Tetragonal CuIn2Te4 from first principles

The starting structure is that of ZnIn2Te4 (I-4), with Zn replaced by Cu.

How was it computed?
PBEsol: plane-wave DFT (GPAW), gave the structure
MACE-MPA-0: machine-learned potential, relaxed for itself

Computing times, on virtual CPUs of a shared server
Method | k-points | One run
PBEsol (GPAW) | 8×8×8 | 2.6 min on 6 CPUs
SCAN (VASP) | 8×8×8 | not given
MACE-MPA-0 | n/a | under 1 s on 1 CPU
One run is the wall time to compute the 7-atom cell from scratch, at fixed geometry with those k-points, plus any analysis of its bands, orbitals and charges, which differs between methods.

The density of states is a broadened average over interpolated bands, and can be 20% or more from the value at the Fermi level itself.

Where are the atoms?
Tetragonal, I-4 (No. 82), with a = 5.983 Å, c = 12.022 Å
Cu 2a (0, 0, 0)
In 2b (0, 0, 1/2), 2c (0, 1/2, 1/4)
Te 8g (0.305, 0.232, 0.3674)

What does the calculation predict?
Formation energy (eV/atom): PBEsol gives −0.190, MACE-MPA-0 gives −0.279
Volume per atom (Å³): PBEsol gives 30.74, MACE-MPA-0 gives 33.76
Bulk modulus (GPa): MACE-MPA-0 gives 22
Density of states at E_F (states/eV per atom): PBEsol gives 0.51

It has no band gap in PBEsol, and the states at the Fermi level are mainly Te p and Cu d.

What is known of its stability?
At 0 K, MACE-MPA-0 finds no imaginary vibration in a supercell of 56 atoms.